NaLi2Zr3Rh3Sn3 (Imm2)

This crystal was built from LiZrRhSn (F-43m) by replacing 33.3% of the Li by Na in an ordered pattern.

How was it computed?
We optimised the atoms and lattice with plane-wave HSE06 in our DFT code, keeping the symmetry. For comparison we relaxed it with r2SCAN (our DFT code) and the machine-learned potential MACE-MPA-0.

Computing times, on virtual CPUs of a shared AMD EPYC server
Method | k-points | One run
HSE06 (our DFT code) | 5×5×5 | 86 s on 4 CPUs
r2SCAN (our DFT code) | 6×6×6 | 1.7 min on 1 CPU
LAK (VASP) | 6×6×6 | not given
HISS (our DFT code) | 4×4×4 | 1.7 min on 2 CPUs
MACE-MPA-0 | n/a | under 1 s on 1 CPU
PBEsol+DMFT (w2dynamics) | 8×8×8 | not given
One run is the wall time to compute the 12-atom cell from scratch, at fixed geometry with those k-points, plus any analysis of its bands, orbitals and charges, which differs between methods. Semilocal runs correct the energies, forces and stresses of HSE06 (our DFT code) and HISS (our DFT code) for a coarse k-mesh, and a single run's time leaves them out. DMFT's k-points and times are for primitive cells, which can have fewer atoms, and one run covers its bands and all the iterations of its loop.

What does the calculation predict?
Property | HSE06 | r2SCAN | MACE-MPA-0
Band gap (eV) | 1.71 | 1.43 | n/a
Formation energy (eV/atom) | −0.812 | −0.716 | −0.631
Volume per atom (Å³) | 16.95 | 17.17 | 17.23
Bulk modulus (GPa) | n/a | n/a | 125
Shear modulus (GPa) | n/a | n/a | 58
Debye temperature from elasticity (K) | n/a | n/a | 351

In HSE06 the gap is nearly direct in this ordered cell. The hybrid HISS in our DFT code disagrees on the shear modulus, giving 77 GPa. Dynamical mean-field theory (PBEsol+DMFT in w2dynamics; U = 4.5 eV and J = 0.67 eV on Rh d) describes the paramagnet at 600 K. Such results depend on U and J, and a gap is typically 0.6 eV off. The paramagnet is an insulator, whose states are 23% Rh d just below the gap and 26% just above. It has a gap of about 1.2 eV and no large unscreened d moment.

What is known of its stability?
At 0 K, HSE06 finds no imaginary vibration at the zone centre. Its HSE06 energy of mixing from LiZrRhSn and NaZrRhSn in the F-43m structure is +5 meV/atom.

Where are the atoms?
The crystal is orthorhombic (Imm2). Its primitive cell in POSCAR format:
NaLi2Zr3Rh3Sn3
1.0
0 3.2344 3.2344
6.4824 0 0
3.2412 6.4691 -3.2347
Na Li Zr Rh Sn
1 2 3 3 3
Direct
0 0.9998 0
0.333 0.3333 0.334
0.667 0.6673 0.666
0.5 0.7448 0
0.8314 0.0838 0.3373
0.1686 0.421 0.6627
0 0.5017 0
0.3329 0.8318 0.3342
0.6671 0.166 0.6658
0.5 0.2583 0
0.8305 0.5767 0.339
0.1695 0.9157 0.661